Relaxed structures: SnGe4

A uniaxial stress strained SnGe4 along [0001]. Positive strain is tensile. Indices refer to the conventional cell of the ordered crystal (R3m). On the cubic axes of the simpler crystal in which Ge and Sn aren't told apart, [0001] is of the type <111>. The atoms and the rest of the lattice relaxed, so that the only stress is the imposed one.

SnGe4 (R3m), relaxed in HSE06:
{"group": "R3m", "cell": {"a": 4.151, "c": 50.881}, "sites": [["Ge", "3a", 0, 0, 0.0455], ["Ge", "3a", 0, 0, 0.2029], ["Ge", "3a", 0, 0, 0.2515], ["Ge", "3a", 0, 0, 0.4497], ["Ge", "3a", 0, 0, 0.6001], ["Ge", "3a", 0, 0, 0.6486], ["Ge", "3a", 0, 0, 0.8543], ["Ge", "3a", 0, 0, 0.9972], ["Sn", "3a", 0, 0, 0.3979], ["Sn", "3a", 0, 0, 0.8022]]}

SnGe4 (R3m), -1.6% uniaxial strain along [0001], relaxed in r2SCAN:
{"group": "R3m", "cell": {"a": 4.16, "c": 50.017}, "sites": [["Ge", "3a", 0, 0, 0.0456], ["Ge", "3a", 0, 0, 0.2028], ["Ge", "3a", 0, 0, 0.2517], ["Ge", "3a", 0, 0, 0.4499], ["Ge", "3a", 0, 0, 0.5999], ["Ge", "3a", 0, 0, 0.6487], ["Ge", "3a", 0, 0, 0.8546], ["Ge", "3a", 0, 0, 0.9969], ["Sn", "3a", 0, 0, 0.3977], ["Sn", "3a", 0, 0, 0.8021]]}

SnGe4 (R3m), -1.6% uniaxial strain along [0001], relaxed in PBEsol:
{"group": "R3m", "cell": {"a": 4.156, "c": 49.992}, "sites": [["Ge", "3a", 0, 0, 0.0032], ["Ge", "3a", 0, 0, 0.1453], ["Ge", "3a", 0, 0, 0.3512], ["Ge", "3a", 0, 0, 0.4002], ["Ge", "3a", 0, 0, 0.5501], ["Ge", "3a", 0, 0, 0.7483], ["Ge", "3a", 0, 0, 0.7972], ["Ge", "3a", 0, 0, 0.9545], ["Sn", "3a", 0, 0, 0.1978], ["Sn", "3a", 0, 0, 0.6022]]}

SnGe4 (R3m), -1.6% uniaxial strain along [0001], relaxed in HSE06:
{"group": "R3m", "cell": {"a": 4.162, "c": 50.068}, "sites": [["Ge", "3a", 0, 0, 0.0457], ["Ge", "3a", 0, 0, 0.2028], ["Ge", "3a", 0, 0, 0.2517], ["Ge", "3a", 0, 0, 0.4499], ["Ge", "3a", 0, 0, 0.5999], ["Ge", "3a", 0, 0, 0.6488], ["Ge", "3a", 0, 0, 0.8545], ["Ge", "3a", 0, 0, 0.997], ["Sn", "3a", 0, 0, 0.3978], ["Sn", "3a", 0, 0, 0.802]]}

SnGe4 (R3m), -0.8% uniaxial strain along [0001], relaxed in r2SCAN:
{"group": "R3m", "cell": {"a": 4.154, "c": 50.423}, "sites": [["Ge", "3a", 0, 0, 0.0455], ["Ge", "3a", 0, 0, 0.2029], ["Ge", "3a", 0, 0, 0.2516], ["Ge", "3a", 0, 0, 0.4498], ["Ge", "3a", 0, 0, 0.6], ["Ge", "3a", 0, 0, 0.6486], ["Ge", "3a", 0, 0, 0.8545], ["Ge", "3a", 0, 0, 0.997], ["Sn", "3a", 0, 0, 0.3978], ["Sn", "3a", 0, 0, 0.8022]]}

SnGe4 (R3m), -0.8% uniaxial strain along [0001], relaxed in PBEsol:
{"group": "R3m", "cell": {"a": 4.149, "c": 50.398}, "sites": [["Ge", "3a", 0, 0, 0.0031], ["Ge", "3a", 0, 0, 0.1454], ["Ge", "3a", 0, 0, 0.3513], ["Ge", "3a", 0, 0, 0.4001], ["Ge", "3a", 0, 0, 0.5502], ["Ge", "3a", 0, 0, 0.7484], ["Ge", "3a", 0, 0, 0.7971], ["Ge", "3a", 0, 0, 0.9546], ["Sn", "3a", 0, 0, 0.1977], ["Sn", "3a", 0, 0, 0.6021]]}

SnGe4 (R3m), -0.8% uniaxial strain along [0001], relaxed in HSE06:
{"group": "R3m", "cell": {"a": 4.156, "c": 50.475}, "sites": [["Ge", "3a", 0, 0, 0.0456], ["Ge", "3a", 0, 0, 0.2029], ["Ge", "3a", 0, 0, 0.2516], ["Ge", "3a", 0, 0, 0.4498], ["Ge", "3a", 0, 0, 0.6], ["Ge", "3a", 0, 0, 0.6487], ["Ge", "3a", 0, 0, 0.8544], ["Ge", "3a", 0, 0, 0.9971], ["Sn", "3a", 0, 0, 0.3979], ["Sn", "3a", 0, 0, 0.8021]]}

SnGe4 (R3m), +0.8% uniaxial strain along [0001], relaxed in r2SCAN:
{"group": "R3m", "cell": {"a": 4.142, "c": 51.237}, "sites": [["Ge", "3a", 0, 0, 0.0453], ["Ge", "3a", 0, 0, 0.2031], ["Ge", "3a", 0, 0, 0.2515], ["Ge", "3a", 0, 0, 0.4496], ["Ge", "3a", 0, 0, 0.6001], ["Ge", "3a", 0, 0, 0.6485], ["Ge", "3a", 0, 0, 0.8544], ["Ge", "3a", 0, 0, 0.9972], ["Sn", "3a", 0, 0, 0.3979], ["Sn", "3a", 0, 0, 0.8023]]}

SnGe4 (R3m), +0.8% uniaxial strain along [0001], relaxed in PBEsol:
{"group": "R3m", "cell": {"a": 4.136, "c": 51.211}, "sites": [["Ge", "3a", 0, 0, 0.003], ["Ge", "3a", 0, 0, 0.1455], ["Ge", "3a", 0, 0, 0.3515], ["Ge", "3a", 0, 0, 0.3999], ["Ge", "3a", 0, 0, 0.5504], ["Ge", "3a", 0, 0, 0.7485], ["Ge", "3a", 0, 0, 0.7969], ["Ge", "3a", 0, 0, 0.9548], ["Sn", "3a", 0, 0, 0.1975], ["Sn", "3a", 0, 0, 0.6019]]}

SnGe4 (R3m), +0.8% uniaxial strain along [0001], relaxed in HSE06:
{"group": "R3m", "cell": {"a": 4.145, "c": 51.289}, "sites": [["Ge", "3a", 0, 0, 0.0027], ["Ge", "3a", 0, 0, 0.1458], ["Ge", "3a", 0, 0, 0.3514], ["Ge", "3a", 0, 0, 0.3998], ["Ge", "3a", 0, 0, 0.5504], ["Ge", "3a", 0, 0, 0.7486], ["Ge", "3a", 0, 0, 0.797], ["Ge", "3a", 0, 0, 0.9545], ["Sn", "3a", 0, 0, 0.1978], ["Sn", "3a", 0, 0, 0.602]]}

SnGe4 (R3m), +1.6% uniaxial strain along [0001], relaxed in r2SCAN:
{"group": "R3m", "cell": {"a": 4.137, "c": 51.643}, "sites": [["Ge", "3a", 0, 0, 0.0452], ["Ge", "3a", 0, 0, 0.2032], ["Ge", "3a", 0, 0, 0.2514], ["Ge", "3a", 0, 0, 0.4495], ["Ge", "3a", 0, 0, 0.6002], ["Ge", "3a", 0, 0, 0.6484], ["Ge", "3a", 0, 0, 0.8543], ["Ge", "3a", 0, 0, 0.9973], ["Sn", "3a", 0, 0, 0.398], ["Sn", "3a", 0, 0, 0.8024]]}

SnGe4 (R3m), +1.6% uniaxial strain along [0001], relaxed in PBEsol:
{"group": "R3m", "cell": {"a": 4.13, "c": 51.618}, "sites": [["Ge", "3a", 0, 0, 0.045], ["Ge", "3a", 0, 0, 0.2032], ["Ge", "3a", 0, 0, 0.2514], ["Ge", "3a", 0, 0, 0.4495], ["Ge", "3a", 0, 0, 0.6002], ["Ge", "3a", 0, 0, 0.6484], ["Ge", "3a", 0, 0, 0.8544], ["Ge", "3a", 0, 0, 0.9971], ["Sn", "3a", 0, 0, 0.3982], ["Sn", "3a", 0, 0, 0.8026]]}

SnGe4 (R3m), +1.6% uniaxial strain along [0001], relaxed in HSE06:
{"group": "R3m", "cell": {"a": 4.14, "c": 51.696}, "sites": [["Ge", "3a", 0, 0, 0.0454], ["Ge", "3a", 0, 0, 0.2031], ["Ge", "3a", 0, 0, 0.2514], ["Ge", "3a", 0, 0, 0.4495], ["Ge", "3a", 0, 0, 0.6002], ["Ge", "3a", 0, 0, 0.6485], ["Ge", "3a", 0, 0, 0.8541], ["Ge", "3a", 0, 0, 0.9974], ["Sn", "3a", 0, 0, 0.3981], ["Sn", "3a", 0, 0, 0.8023]]}

SnGe4 (R3m), +1.6% uniaxial strain along [0001], other dimensions held, relaxed in r2SCAN:
{"group": "R3m", "cell": {"a": 4.148, "c": 51.643}, "sites": [["Ge", "3a", 0, 0, 0.0027], ["Ge", "3a", 0, 0, 0.1457], ["Ge", "3a", 0, 0, 0.3516], ["Ge", "3a", 0, 0, 0.3998], ["Ge", "3a", 0, 0, 0.5505], ["Ge", "3a", 0, 0, 0.7485], ["Ge", "3a", 0, 0, 0.7968], ["Ge", "3a", 0, 0, 0.9548], ["Sn", "3a", 0, 0, 0.1977], ["Sn", "3a", 0, 0, 0.602]]}

SnGe4 (R3m), +1.6% uniaxial strain along [0001], other dimensions held, relaxed in PBEsol:
{"group": "R3m", "cell": {"a": 4.142, "c": 51.618}, "sites": [["Ge", "3a", 0, 0, 0.0029], ["Ge", "3a", 0, 0, 0.1456], ["Ge", "3a", 0, 0, 0.3516], ["Ge", "3a", 0, 0, 0.3999], ["Ge", "3a", 0, 0, 0.5505], ["Ge", "3a", 0, 0, 0.7486], ["Ge", "3a", 0, 0, 0.7968], ["Ge", "3a", 0, 0, 0.9549], ["Sn", "3a", 0, 0, 0.1974], ["Sn", "3a", 0, 0, 0.6019]]}

SnGe4 (R3m), +1.6% uniaxial strain along [0001], other dimensions held, relaxed in HSE06:
{"group": "R3m", "cell": {"a": 4.151, "c": 51.696}, "sites": [["Ge", "3a", 0, 0, 0.0026], ["Ge", "3a", 0, 0, 0.1458], ["Ge", "3a", 0, 0, 0.3515], ["Ge", "3a", 0, 0, 0.3998], ["Ge", "3a", 0, 0, 0.5504], ["Ge", "3a", 0, 0, 0.7486], ["Ge", "3a", 0, 0, 0.7969], ["Ge", "3a", 0, 0, 0.9546], ["Sn", "3a", 0, 0, 0.1978], ["Sn", "3a", 0, 0, 0.602]]}
